MgGeTi2O6 (R3)

MgGeTi2O6 was built from MgTiO3 (R-3) by replacing 50% of the Mg by Ge in an ordered pattern.

Method
Structure relaxed by PBEsol in the program VASP. Also run on that structure: G0W0@PBEsol (VASP). Relaxed separately: the machine-learned potential MACE-MPA-0.

Computing times, on virtual CPUs of a shared server
Method | k-points | One run
PBEsol (VASP) | 6×6×6 | not given
SCAN (GPAW) | 6×6×6 | 17 min on 2 CPUs
PBE0 (VASP) | 3×3×3 | not given
G0W0@PBEsol (VASP) | 3×3×3 | not given
MACE-MPA-0 | n/a | under 1 s on 1 CPU
One run is the wall time to compute the 10-atom cell from scratch, at fixed geometry with those k-points, plus any analysis of its bands, orbitals and charges, which differs between methods.

The G0W0@PBEsol gap is rough, as its k-mesh is coarse.

Structure
The crystal is trigonal (R3). Its primitive cell in JSON:
{"lattice_angstrom": [[2.5731, 1.4856, 4.7403], [-2.5731, 1.4856, 4.7403], [0.0, -2.9712, 4.7403]], "species": ["O", "O", "O", "O", "O", "O", "Ge", "Mg", "Ti", "Ti"], "fractional": [[0.5626, 0.1924, 0.9842], [0.9842, 0.5626, 0.1924], [0.1924, 0.9842, 0.5626], [0.437, 0.772, 0.0594], [0.772, 0.0594, 0.437], [0.0594, 0.437, 0.772], [0.6397, 0.6397, 0.6397], [0.3552, 0.3552, 0.3552], [0.8517, 0.8517, 0.8517], [0.1457, 0.1457, 0.1457]]}

Mg has 6 O at 2.07 to 2.16 Å; Ti has 6 O at 1.87 to 2.10 Å; Ge has 6 O at 2.21 to 2.30 Å.

Properties
Method | Band gap (eV) | Formation energy (eV/atom) | Volume per atom (Å³)
PBEsol | 1.54 | −2.655 | 10.87
G0W0@PBEsol | 2.67 | n/a | n/a
MACE-MPA-0 | n/a | −2.676 | 11.36

In PBEsol the gap is indirect; the valence edge is mainly O p and Ge s; the conduction edge is mainly Ti d.

Stability
At 0 K, PBEsol finds no imaginary vibration at the zone centre, though MACE-MPA-0 finds a vibration that is very soft or unstable.